Relaxed structures: SiGe

Films of SiGe with (11-20) faces were cut to different thicknesses. Hydrogen caps every broken bond. Indices refer to the conventional cell of the ordered crystal (P3m1). On the cubic axes of the simpler crystal in which Si and Ge aren't told apart, (11-20) is of the type {110}. The in-plane lattice was held at the bulk's, and all atoms relaxed.

SiGe (P3m1), relaxed in PBEsol (GPAW):
{"group": "P3m1", "cell": {"a": 3.929, "c": 9.626}, "sites": [["Ge", "1a", 0, 0, 0.5024], ["Ge", "1b", "1/3", "2/3", 0.8348], ["Ge", "1c", "2/3", "1/3", 0.4128], ["Si", "1a", 0, 0, 0.7516], ["Si", "1b", "1/3", "2/3", 0.0856], ["Si", "1c", "2/3", "1/3", 0.1628]]}

The (11-20) surface of SiGe (P3m1), 3.9 Å film, hydrogen-capped, relaxed in PBEsol (GPAW):
24
Lattice="9.6256 0 0 0 6.8051 0 0 0 17.5082" pbc="T T F"
H 5.326 2.644 6.503
H 1.883 4.077 6.546
H 5.133 6.457 6.525
H 2.094 0.374 6.55
H 8.32 1.807 6.59
H 8.555 5.02 6.574
Ge 1.587 1.135 7.817
Si 8.82 1.11 7.832
Si 2.407 3.378 7.775
Ge 4.791 3.404 7.759
Ge 5.647 5.678 7.778
Si 8.036 5.703 7.816
Ge 4.791 0.002 9.749
Ge 5.647 2.276 9.73
Si 8.036 2.3 9.692
Ge 1.587 4.538 9.691
Si 8.82 4.513 9.676
Si 2.407 6.78 9.733
H 8.555 1.618 10.934
H 8.32 5.209 10.918
H 1.883 0.674 10.962
H 5.133 3.054 10.983
H 2.094 3.777 10.958
H 5.326 6.047 11.005

The (11-20) surface of SiGe (P3m1), 5.9 Å film, hydrogen-capped, relaxed in PBEsol (GPAW):
30
Lattice="9.6256 0 0 0 6.8051 0 0 0 19.468" pbc="T T F"
H 2.075 0.395 6.527
H 5.299 2.622 6.49
H 5.178 6.455 6.492
H 8.293 1.791 6.603
H 1.863 4.103 6.566
H 8.599 5.016 6.604
Ge 4.782 3.405 7.743
Ge 1.578 1.143 7.808
Si 2.395 3.39 7.786
Ge 5.666 5.669 7.753
Si 8.056 5.69 7.842
Si 8.809 1.114 7.851
Ge 5.629 2.283 9.734
Si 8.034 2.285 9.734
Ge 1.603 4.533 9.734
Si 8.815 4.52 9.734
Si 2.406 6.798 9.734
Ge 4.802 6.792 9.734
Si 8.809 1.114 11.617
Si 8.056 5.69 11.626
Ge 1.578 1.143 11.66
Si 2.395 3.39 11.682
Ge 4.782 3.405 11.725
Ge 5.666 5.669 11.715
H 2.075 0.395 12.941
H 8.293 1.791 12.865
H 1.863 4.103 12.902
H 8.599 5.016 12.864
H 5.299 2.622 12.978
H 5.178 6.455 12.976

The (11-20) surface of SiGe (P3m1), 7.8 Å film, hydrogen-capped, relaxed in PBEsol (GPAW):
36
Lattice="9.6256 0 0 0 6.8051 0 0 0 21.4278" pbc="T T F"
H 2.073 0.394 6.527
H 5.283 2.619 6.468
H 5.197 6.456 6.469
H 8.274 1.793 6.624
H 1.859 4.106 6.564
H 8.62 5.012 6.626
Ge 4.782 3.405 7.725
Ge 5.67 5.665 7.734
Ge 1.574 1.148 7.804
Si 2.393 3.393 7.783
Si 8.808 1.113 7.863
Si 8.059 5.687 7.855
Ge 5.638 2.279 9.716
Ge 1.599 4.535 9.738
Si 2.401 6.803 9.733
Ge 4.797 6.794 9.712
Si 8.045 2.278 9.757
Si 8.808 4.526 9.76
Ge 1.599 1.132 11.69
Si 8.808 1.123 11.668
Si 2.401 3.401 11.695
Ge 4.797 3.391 11.716
Ge 5.638 5.682 11.712
Si 8.045 5.681 11.671
Si 8.059 2.285 13.572
Si 8.808 4.516 13.565
Ge 1.574 4.551 13.623
Si 2.393 6.796 13.645
Ge 4.782 0.002 13.703
Ge 5.67 2.262 13.694
H 8.62 1.61 14.802
H 8.274 5.196 14.804
H 1.859 0.704 14.864
H 2.073 3.797 14.901
H 5.197 3.054 14.959
H 5.283 6.021 14.96
